Relaxed structures: AuAg15In4

In AuAg15In4, one In atom in 8 (site 2 of 2) was replaced by Si or Ga. All runs used one cell of 40 atoms, in which the atoms and the lattice relaxed.

AuAg15In4 (P4/mmm), relaxed in r2SCAN:
{"group": "P4/mmm", "cell": {"a": 4.172, "c": 20.838}, "sites": [["Ag", "1a", 0, 0, 0], ["Ag", "2e", 0, 0.5, 0.5], ["Ag", "2g", 0, 0, 0.1972], ["Ag", "2g", 0, 0, 0.3987], ["Ag", "4i", 0, 0.5, 0.0964], ["Ag", "4i", 0, 0.5, 0.2977], ["Au", "1c", 0.5, 0.5, 0], ["In", "2h", 0.5, 0.5, 0.1959], ["In", "2h", 0.5, 0.5, 0.3991]]}

AuAg15In4 (P4/mmm), relaxed in PBEsol:
{"group": "P4/mmm", "cell": {"a": 4.129, "c": 20.543}, "sites": [["Ag", "1a", 0, 0, 0], ["Ag", "2e", 0, 0.5, 0.5], ["Ag", "2g", 0, 0, 0.1974], ["Ag", "2g", 0, 0, 0.3987], ["Ag", "4i", 0, 0.5, 0.0965], ["Ag", "4i", 0, 0.5, 0.2977], ["Au", "1c", 0.5, 0.5, 0], ["In", "2h", 0.5, 0.5, 0.196], ["In", "2h", 0.5, 0.5, 0.399]]}

Si substituting for In (site 2 of 2) in AuAg15In4 (P4/mmm), 1 in 8, relaxed in r2SCAN (doubtful: the cell, or its vacuum, may be too small for this result):
{"group": "I4mm", "cell": {"a": 5.925, "c": 40.956}, "sites": [["Ag", "4b", 0, 0.5, 0.0006], ["Ag", "4b", 0, 0.5, 0.1005], ["Ag", "4b", 0, 0.5, 0.1994], ["Ag", "4b", 0, 0.5, 0.2988], ["Ag", "4b", 0, 0.5, 0.4008], ["Ag", "8c", 0.2445, 0.2445, 0.151], ["Ag", "8c", 0.2446, 0.2446, 0.2479], ["Ag", "8c", 0.2487, 0.2487, 0.85], ["Ag", "8c", 0.2488, 0.2488, 0.5493], ["Ag", "8c", 0.2499, 0.2499, 0.9518], ["Au", "2a", 0, 0, 0.0007], ["Au", "2a", 0, 0, 0.5004], ["In", "2a", 0, 0, 0.0985], ["In", "2a", 0, 0, 0.2999], ["In", "2a", 0, 0, 0.4013], ["In", "2a", 0, 0, 0.6007], ["In", "2a", 0, 0, 0.6995], ["In", "2a", 0, 0, 0.7976], ["In", "2a", 0, 0, 0.9016], ["Si", "2a", 0, 0, 0.1999]]}

Si substituting for In (site 2 of 2) in AuAg15In4 (P4/mmm), 1 in 8, relaxed in PBEsol (doubtful: the cell, or its vacuum, may be too small for this result):
{"group": "I4mm", "cell": {"a": 5.857, "c": 40.5}, "sites": [["Ag", "4b", 0, 0.5, 0.0005], ["Ag", "4b", 0, 0.5, 0.1005], ["Ag", "4b", 0, 0.5, 0.1993], ["Ag", "4b", 0, 0.5, 0.2989], ["Ag", "4b", 0, 0.5, 0.4008], ["Ag", "8c", 0.2446, 0.2446, 0.1509], ["Ag", "8c", 0.2447, 0.2447, 0.2479], ["Ag", "8c", 0.2489, 0.2489, 0.8501], ["Ag", "8c", 0.249, 0.249, 0.5493], ["Ag", "8c", 0.2499, 0.2499, 0.9518], ["Au", "2a", 0, 0, 0.0006], ["Au", "2a", 0, 0, 0.5004], ["In", "2a", 0, 0, 0.0986], ["In", "2a", 0, 0, 0.2999], ["In", "2a", 0, 0, 0.4014], ["In", "2a", 0, 0, 0.6004], ["In", "2a", 0, 0, 0.6995], ["In", "2a", 0, 0, 0.7979], ["In", "2a", 0, 0, 0.9016], ["Si", "2a", 0, 0, 0.1998]]}

Ga substituting for In (site 2 of 2) in AuAg15In4 (P4/mmm), 1 in 8, relaxed in r2SCAN (doubtful: the cell, or its vacuum, may be too small for this result):
{"group": "I4mm", "cell": {"a": 5.888, "c": 41.543}, "sites": [["Ag", "4b", 0, 0.5, 0.0003], ["Ag", "4b", 0, 0.5, 0.0997], ["Ag", "4b", 0, 0.5, 0.1994], ["Ag", "4b", 0, 0.5, 0.2996], ["Ag", "4b", 0, 0.5, 0.4011], ["Ag", "8c", 0.2468, 0.2468, 0.2487], ["Ag", "8c", 0.2468, 0.2468, 0.1501], ["Ag", "8c", 0.2496, 0.2496, 0.8505], ["Ag", "8c", 0.2496, 0.2496, 0.5488], ["Ag", "8c", 0.25, 0.25, 0.4518], ["Au", "2a", 0, 0, 0.0003], ["Au", "2a", 0, 0, 0.5003], ["Ga", "2a", 0, 0, 0.1996], ["In", "2a", 0, 0, 0.0985], ["In", "2a", 0, 0, 0.3], ["In", "2a", 0, 0, 0.4017], ["In", "2a", 0, 0, 0.5993], ["In", "2a", 0, 0, 0.6996], ["In", "2a", 0, 0, 0.7991], ["In", "2a", 0, 0, 0.9017]]}

Ga substituting for In (site 2 of 2) in AuAg15In4 (P4/mmm), 1 in 8, relaxed in PBEsol (doubtful: the cell, or its vacuum, may be too small for this result):
{"group": "I4mm", "cell": {"a": 5.827, "c": 40.97}, "sites": [["Ag", "4b", 0, 0.5, 0.0003], ["Ag", "4b", 0, 0.5, 0.0997], ["Ag", "4b", 0, 0.5, 0.1994], ["Ag", "4b", 0, 0.5, 0.2996], ["Ag", "4b", 0, 0.5, 0.401], ["Ag", "8c", 0.2469, 0.2469, 0.2487], ["Ag", "8c", 0.2469, 0.2469, 0.1502], ["Ag", "8c", 0.2497, 0.2497, 0.5489], ["Ag", "8c", 0.2497, 0.2497, 0.8505], ["Ag", "8c", 0.25, 0.25, 0.9518], ["Au", "2a", 0, 0, 0.0003], ["Au", "2a", 0, 0, 0.5003], ["Ga", "2a", 0, 0, 0.1995], ["In", "2a", 0, 0, 0.0985], ["In", "2a", 0, 0, 0.3], ["In", "2a", 0, 0, 0.4017], ["In", "2a", 0, 0, 0.5992], ["In", "2a", 0, 0, 0.6995], ["In", "2a", 0, 0, 0.7992], ["In", "2a", 0, 0, 0.9017]]}
